Relaxed structures: ScGeSbTe4

In ScGeSbTe4, a fraction x of the Te atoms was replaced by Se. Every composition used one cell of 14 atoms with 8 of these sites, and the atoms and the lattice relaxed.

ScGeSbTe4 (Cm), relaxed in rev-vdW-DF2 (VASP):
{"group": "Cm", "cell": {"a": 7.249, "b": 4.183, "c": 14.034, "beta": 99.88}, "sites": [["Ge", "2a", 0.4293, 0, 0.2886], ["Sb", "2a", 0.0726, 0.5, 0.7172], ["Sc", "2a", 0.0017, 0, 0.0049], ["Te", "2a", 0.1318, 0, 0.396], ["Te", "2a", 0.2072, 0.5, 0.1215], ["Te", "2a", 0.293, 0, 0.879], ["Te", "2a", 0.3645, 0.5, 0.5927]]}

ScGeSbSe4 (Cm), relaxed in rev-vdW-DF2 (VASP):
{"group": "Cm", "cell": {"a": 6.78, "b": 3.914, "c": 13.3, "beta": 99.78}, "sites": [["Ge", "2a", 0.4315, 0, 0.2948], ["Sb", "2a", 0.0725, 0.5, 0.7172], ["Sc", "2a", 0.0011, 0, 0.0031], ["Se", "2a", 0.1329, 0, 0.399], ["Se", "2a", 0.2039, 0.5, 0.1112], ["Se", "2a", 0.2929, 0, 0.8787], ["Se", "2a", 0.3653, 0.5, 0.596]]}
